Relaxed structures: CoFe

In CoFe, every Fe atom was replaced by Mn, Cu or Ru. Each began in the structure of CoFe, and the atoms and the lattice relaxed within its symmetry.

CoRu (R-3m), held on the lattice of CoFe, spin-polarized, relaxed in PBEsol (GPAW):
{"group": "R-3m", "cell": {"a": 2.497, "c": 12.137}, "sites": [["Co", "3b", 0, 0, 0.5], ["Ru", "3a", 0, 0, 0]]}
